Relaxed structures: In4AlP3As2

In In4AlP3As2, a fraction x of the In atoms was replaced by Ga. Every composition used one cell of 20 atoms with 8 of these sites, and the atoms and the lattice relaxed.

In4AlP3As2 (I-4m2), relaxed in HSE06 (VASP):
{"group": "I-4m2", "cell": {"a": 4.163, "c": 29.515}, "sites": [["Al", "2a", 0, 0, 0], ["As", "4f", 0, 0.5, 0.0457], ["In", "4e", 0, 0, 0.1999], ["In", "4e", 0, 0, 0.4003], ["P", "2c", 0, 0.5, 0.25], ["P", "4f", 0, 0.5, 0.6498]]}

In4AlP3As2 (started in I-4m2), relaxed in SG4 (VASP):
{"group": "F222", "cell": {"a": 5.865, "b": 5.867, "c": 29.36}, "sites": [["Al", "4a", 0, 0, 0], ["As", "8h", 0.25, 0.25, 0.5457], ["In", "8g", 0, 0, 0.2], ["In", "8g", 0, 0, 0.4001], ["P", "4d", 0.25, 0.25, 0.75], ["P", "8h", 0.25, 0.25, 0.1499]]}

In7GaAl2P6As4 (C2), relaxed in PBEsol (VASP) (doubtful: it relaxed to a cell whose proportions differ from the given one's by over 8%):
{"group": "C2", "cell": {"a": 5.835, "b": 29.175, "c": 5.835, "beta": 90.11}, "sites": [["Al", "2a", 0, 0.9977, 0], ["Al", "2b", 0, 0.4978, 0.5], ["As", "4c", 0.2379, 0.9508, 0.2622], ["As", "4c", 0.2469, 0.5442, 0.2464], ["Ga", "2b", 0, 0.8997, 0.5], ["In", "2a", 0, 0.2001, 0], ["In", "2a", 0, 0.4004, 0], ["In", "2a", 0, 0.6002, 0], ["In", "2a", 0, 0.8025, 0], ["In", "2b", 0, 0.0983, 0.5], ["In", "2b", 0, 0.3023, 0.5], ["In", "2b", 0, 0.7016, 0.5], ["P", "4c", 0.2383, 0.8533, 0.738], ["P", "4c", 0.2479, 0.2515, 0.7528], ["P", "4c", 0.2496, 0.1499, 0.253]]}

In7GaAl2P6As4 (C2), relaxed in r2SCAN (VASP):
{"group": "C2", "cell": {"a": 5.851, "b": 29.274, "c": 5.852, "beta": 90.1}, "sites": [["Al", "2a", 0, 0.9976, 0], ["Al", "2b", 0, 0.4977, 0.5], ["As", "4c", 0.2381, 0.9511, 0.262], ["As", "4c", 0.2471, 0.5438, 0.2467], ["Ga", "2b", 0, 0.9001, 0.5], ["In", "2a", 0, 0.2, 0], ["In", "2a", 0, 0.4007, 0], ["In", "2a", 0, 0.5997, 0], ["In", "2a", 0, 0.8026, 0], ["In", "2b", 0, 0.098, 0.5], ["In", "2b", 0, 0.3025, 0.5], ["In", "2b", 0, 0.7014, 0.5], ["P", "4c", 0.238, 0.8536, 0.7378], ["P", "4c", 0.2479, 0.2516, 0.7527], ["P", "4c", 0.2497, 0.1497, 0.2526]]}

In7GaAl2P6As4 (C2), relaxed in SG4 (VASP):
{"group": "C2", "cell": {"a": 5.824, "b": 29.121, "c": 5.824, "beta": 90.11}, "sites": [["Al", "2a", 0, 0.9976, 0], ["Al", "2b", 0, 0.4977, 0.5], ["As", "4c", 0.2374, 0.9509, 0.2627], ["As", "4c", 0.2465, 0.5441, 0.246], ["Ga", "2b", 0, 0.8996, 0.5], ["In", "2a", 0, 0.2001, 0], ["In", "2a", 0, 0.4006, 0], ["In", "2a", 0, 0.6003, 0], ["In", "2a", 0, 0.8026, 0], ["In", "2b", 0, 0.098, 0.5], ["In", "2b", 0, 0.3023, 0.5], ["In", "2b", 0, 0.7016, 0.5], ["P", "4c", 0.2384, 0.8534, 0.738], ["P", "4c", 0.2479, 0.2516, 0.753], ["P", "4c", 0.2494, 0.1499, 0.2535]]}

In3Ga5Al2P6As4 (C2), relaxed in PBEsol (VASP) (doubtful: it relaxed to a cell whose proportions differ from the given one's by over 8%):
{"group": "C2", "cell": {"a": 5.658, "b": 28.381, "c": 5.658, "beta": 90.1}, "sites": [["Al", "2a", 0, 0.9997, 0], ["Al", "2b", 0, 0.4995, 0.5], ["As", "4c", 0.237, 0.0493, 0.7368], ["As", "4c", 0.2475, 0.4494, 0.7532], ["Ga", "2a", 0, 0.199, 0], ["Ga", "2a", 0, 0.3985, 0], ["Ga", "2b", 0, 0.1038, 0.5], ["Ga", "2b", 0, 0.6991, 0.5], ["Ga", "2b", 0, 0.9, 0.5], ["In", "2a", 0, 0.6025, 0], ["In", "2a", 0, 0.8, 0], ["In", "2b", 0, 0.2983, 0.5], ["P", "4c", 0.2393, 0.153, 0.2608], ["P", "4c", 0.2474, 0.7448, 0.2469], ["P", "4c", 0.2497, 0.3534, 0.2526]]}

In3Ga5Al2P6As4 (C2), relaxed in r2SCAN (VASP):
{"group": "C2", "cell": {"a": 5.665, "b": 28.426, "c": 5.664, "beta": 90.1}, "sites": [["Al", "2a", 0, 0.9996, 0], ["Al", "2b", 0, 0.4995, 0.5], ["As", "4c", 0.2373, 0.0488, 0.7371], ["As", "4c", 0.2474, 0.4497, 0.7532], ["Ga", "2a", 0, 0.1989, 0], ["Ga", "2a", 0, 0.3989, 0], ["Ga", "2b", 0, 0.1033, 0.5], ["Ga", "2b", 0, 0.699, 0.5], ["Ga", "2b", 0, 0.9004, 0.5], ["In", "2a", 0, 0.6022, 0], ["In", "2a", 0, 0.8, 0], ["In", "2b", 0, 0.2985, 0.5], ["P", "4c", 0.2391, 0.1527, 0.2611], ["P", "4c", 0.2475, 0.7448, 0.247], ["P", "4c", 0.2498, 0.3537, 0.2524]]}

In3Ga5Al2P6As4 (C2), relaxed in SG4 (VASP):
{"group": "C2", "cell": {"a": 5.648, "b": 28.338, "c": 5.648, "beta": 90.1}, "sites": [["Al", "2a", 0, 0.9997, 0], ["Al", "2b", 0, 0.4995, 0.5], ["As", "4c", 0.2367, 0.0492, 0.7364], ["As", "4c", 0.2474, 0.4494, 0.7535], ["Ga", "2a", 0, 0.199, 0], ["Ga", "2a", 0, 0.3985, 0], ["Ga", "2b", 0, 0.1039, 0.5], ["Ga", "2b", 0, 0.6991, 0.5], ["Ga", "2b", 0, 0.9001, 0.5], ["In", "2a", 0, 0.6024, 0], ["In", "2a", 0, 0.8, 0], ["In", "2b", 0, 0.2982, 0.5], ["P", "4c", 0.2392, 0.153, 0.2609], ["P", "4c", 0.2472, 0.7447, 0.2467], ["P", "4c", 0.2496, 0.3535, 0.2529]]}

InGa3AlP3As2 (C222), relaxed in PBEsol (VASP) (doubtful: it relaxed to a cell whose proportions differ from the given one's by over 8%):
{"group": "C222", "cell": {"a": 5.617, "b": 28.078, "c": 5.627}, "sites": [["Al", "2a", 0, 0, 0], ["Al", "2c", 0, 0.5, 0.5], ["As", "8l", 0.2478, 0.051, 0.7506], ["Ga", "4g", 0, 0.3987, 0], ["Ga", "4h", 0, 0.1025, 0.5], ["Ga", "4h", 0, 0.3007, 0.5], ["In", "4g", 0, 0.1998, 0], ["P", "4k", 0.25, 0.25, 0.7248], ["P", "8l", 0.2363, 0.3513, 0.2589]]}

InGa3AlP3As2 (C222), relaxed in r2SCAN (VASP):
{"group": "C222", "cell": {"a": 5.626, "b": 28.112, "c": 5.634}, "sites": [["Al", "2a", 0, 0, 0], ["Al", "2c", 0, 0.5, 0.5], ["As", "8l", 0.2479, 0.0506, 0.7508], ["Ga", "4g", 0, 0.399, 0], ["Ga", "4h", 0, 0.102, 0.5], ["Ga", "4h", 0, 0.3008, 0.5], ["In", "4g", 0, 0.1996, 0], ["P", "4k", 0.25, 0.25, 0.7249], ["P", "8l", 0.2362, 0.3516, 0.2592]]}

InGa3AlP3As2 (C222), relaxed in SG4 (VASP):
{"group": "C222", "cell": {"a": 5.603, "b": 28.009, "c": 5.613}, "sites": [["Al", "2a", 0, 0, 0], ["Al", "2c", 0, 0.5, 0.5], ["As", "8l", 0.2477, 0.0509, 0.7505], ["Ga", "4g", 0, 0.3987, 0], ["Ga", "4h", 0, 0.1025, 0.5], ["Ga", "4h", 0, 0.3008, 0.5], ["In", "4g", 0, 0.1998, 0], ["P", "4k", 0.25, 0.25, 0.7242], ["P", "8l", 0.236, 0.3514, 0.259]]}

Ga4AlP3As2 (F222), relaxed in HSE06 (VASP):
{"group": "F222", "cell": {"a": 5.539, "b": 5.54, "c": 27.756}, "sites": [["Al", "4a", 0, 0, 0], ["As", "8h", 0.25, 0.25, 0.5521], ["Ga", "8g", 0, 0, 0.2015], ["Ga", "8g", 0, 0, 0.3957], ["P", "4d", 0.25, 0.25, 0.75], ["P", "8h", 0.25, 0.25, 0.1529]]}

Ga4AlP3As2 (started in F222), relaxed in PBEsol (VASP) (doubtful: it relaxed to a cell whose proportions differ from the given one's by over 8%):
{"group": "I-4m2", "cell": {"a": 3.908, "c": 27.676}, "sites": [["Al", "2a", 0, 0, 0], ["As", "4f", 0, 0.5, 0.0525], ["Ga", "4e", 0, 0, 0.2016], ["Ga", "4e", 0, 0, 0.3951], ["P", "2c", 0, 0.5, 0.25], ["P", "4f", 0, 0.5, 0.6532]]}

Ga4AlP3As2 (started in F222), relaxed in r2SCAN (VASP):
{"group": "I-4m2", "cell": {"a": 3.915, "c": 27.706}, "sites": [["Al", "2a", 0, 0, 0], ["As", "4f", 0, 0.5, 0.0522], ["Ga", "4e", 0, 0, 0.2015], ["Ga", "4e", 0, 0, 0.3955], ["P", "2c", 0, 0.5, 0.25], ["P", "4f", 0, 0.5, 0.653]]}

Ga4AlP3As2 (started in F222), relaxed in SG4 (VASP):
{"group": "I-4m2", "cell": {"a": 3.899, "c": 27.617}, "sites": [["Al", "2a", 0, 0, 0], ["As", "4f", 0, 0.5, 0.0525], ["Ga", "4e", 0, 0, 0.2017], ["Ga", "4e", 0, 0, 0.3951], ["P", "2c", 0, 0.5, 0.25], ["P", "4f", 0, 0.5, 0.6533]]}
